Crystal record: RbVReO6 (Ima2)

The starting structure is that of CsSbWO6 (Ima2), with Sb replaced by V, W replaced by Re, and Cs replaced by Rb.

Method
VASP relaxed the atoms and the lattice in PBE+U, with PBE PAW potentials (O, V_pv, Rb_sv, Re), a 520 eV cutoff, Gaussian smearing of 0.05 eV, U = 3.25 eV on V d and 4×4×4 k-points along the computed cell's own vectors. r2SCAN was run once at that geometry, with no U, from the same starting spins. The spins are collinear and spin–orbit coupling is left out, so no moment has an orbital part. An atom's moment is the part within a sphere round it, so the atoms' moments needn't add up to the cell's. In a test, such moments on V to Ni lay typically 0.2 to 0.4 μB from measured ordered moments. In a test, a search of spin orders like the one below ended with antiparallel spins for three in four known antiferromagnets, and with parallel ones for seven in eight ferromagnets.

Computing times, on virtual CPUs of a shared Intel Xeon server
Method | k-points | Work | Runs | Total CPU time
PBE+U (VASP) | 4×4×4 | 1 cell of 18 atoms, relaxed | 7 | 2.4 h
r2SCAN (VASP) | 4×4×4 | 1 cell of 18 atoms, fixed geometry | 1 | 78 min
A total includes any relaxation, mostly from another method's geometry, and further runs for band edges, spin states, other properties or references, whose cells and meshes can differ.

The PBE+U formation energy is against the pure elements, each relaxed by the same method but with no U on V. It includes the fitted corrections of Wang et al. (2021) that the Materials Project uses: −0.687 eV for each O and −1.700 eV for each V. In a test on known compounds, such values lay typically 0.05 eV per atom from measured enthalpies, and over 0.18 in one case of ten. It doesn't show whether the crystal is stable against other compounds.

Structure
The crystal is orthorhombic, Ima2 (No. 46), with a = 7.042 Å, b = 9.694 Å, c = 8.265 Å. These and the sites are of the conventional cell, and the computed one has 18 atoms.

Element | Site | Position | Spin moment in PBE+U (μB) | Spin moment in r2SCAN (μB)
O | 4b | 1/4, 0.5599, 0.4798 | −0.08 | −0.10
O | 4b | 1/4, 0.1323, 0.4657 | 0.03 | 0.04
O | 8c | 0.0683, 0.1330, 0.1594 | −0.01 | −0.02
O | 8c | 0.0674, 0.3583, 0.3184 | 0.00 | 0.00
V | 4a | 0, 0, 0.9883 | 1.00 | 0.96
Rb | 4b | 1/4, 0.6526, 0.0980 | 0.00 | 0.00
Re | 4b | 1/4, 0.2236, 0.2826 | 0.04 | 0.07

Results
Net spin moment of the 18-atom cell: PBE+U gives 2.00 μB, r2SCAN gives 1.99 μB
Formation energy: PBE+U gives −2.289 eV/atom
Volume: PBE+U gives 15.67 Å³ per atom

In PBE+U the state given has parallel spins, and a gap at the computed k-points. Its spins started with sizes of 3 μB on V and 1 μB on Re. The crystal was first relaxed from a start with parallel spins, and one other pattern of signs was then tried at that geometry. The first state is the one given. The other had antiparallel spins that cancel, and lay 1 meV per atom of V above it. So small a difference leaves the true order open. The relaxation kept the symmetry of the atoms and their starting spins. Any distortions of under 0.02 Å were then averaged out.